Relaxed structures: Na2Au3

The outermost plane of Au on both faces of a (100) film of Na2Au3 was replaced by Ni, Pd or Ag. The film has 15 atoms in its cell. They relaxed, at the in-plane lattice that an earlier step gave it.

A (100) film of Na2Au3, about 7 Å thick, relaxed in PBE (VASP):
15
Lattice="5.5426 0 0 0 8.7162 0 0 0 17.7532" pbc="T T F"
Au 2.771 4.358 6.486
Au 1.44 0 6.555
Au 4.103 0 6.555
Na 0 2.651 6.601
Na 0 6.065 6.601
Au 0 0 8.877
Na 2.771 1.674 8.877
Au 1.337 4.358 8.877
Au 4.206 4.358 8.877
Na 2.771 7.042 8.877
Au 1.44 0 11.199
Au 4.103 0 11.199
Na 0 2.651 11.152
Na 0 6.065 11.152
Au 2.771 4.358 11.268

A (100) film of Na2Au3, about 7 Å thick, with Ni for the outermost Au, spin-polarized, relaxed in PBE (VASP):
15
Lattice="5.5426 0 0 0 8.7162 0 0 0 17.8362" pbc="T T F"
Na 0 2.503 6.825
Na 0 6.214 6.825
Ni 2.771 4.358 6.885
Ni 1.6 0 6.962
Ni 3.943 0 6.962
Au 0 0 8.918
Na 2.771 1.764 8.918
Au 1.33 4.358 8.918
Au 4.213 4.358 8.918
Na 2.771 6.952 8.918
Ni 1.6 0 10.874
Ni 3.943 0 10.874
Na 0 2.503 11.011
Ni 2.771 4.358 10.951
Na 0 6.214 11.011

A (100) film of Na2Au3, about 7 Å thick, with Pd for the outermost Au, relaxed in PBE (VASP):
15
Lattice="5.5426 0 0 0 8.7162 0 0 0 17.8362" pbc="T T F"
Pd 1.416 0 6.7
Pd 4.127 0 6.7
Na 0 2.566 6.73
Pd 2.771 4.358 6.67
Na 0 6.15 6.73
Au 0 0 8.918
Na 2.771 1.642 8.918
Au 1.34 4.358 8.918
Au 4.203 4.358 8.918
Na 2.771 7.074 8.918
Pd 1.416 0 11.136
Pd 4.127 0 11.136
Na 0 2.566 11.107
Na 0 6.15 11.107
Pd 2.771 4.358 11.167

A (100) film of Na2Au3, about 7 Å thick, with Ag for the outermost Au, relaxed in PBE (VASP):
15
Lattice="5.5426 0 0 0 8.7162 0 0 0 17.8362" pbc="T T F"
Ag 1.431 0 6.546
Ag 4.111 0 6.546
Ag 2.771 4.358 6.525
Na 0 2.651 6.759
Na 0 6.065 6.759
Au 0 0 8.918
Na 2.771 1.673 8.918
Au 1.355 4.358 8.918
Au 4.188 4.358 8.918
Na 2.771 7.043 8.918
Na 0 2.651 11.078
Na 0 6.065 11.078
Ag 1.431 0 11.29
Ag 4.111 0 11.29
Ag 2.771 4.358 11.311
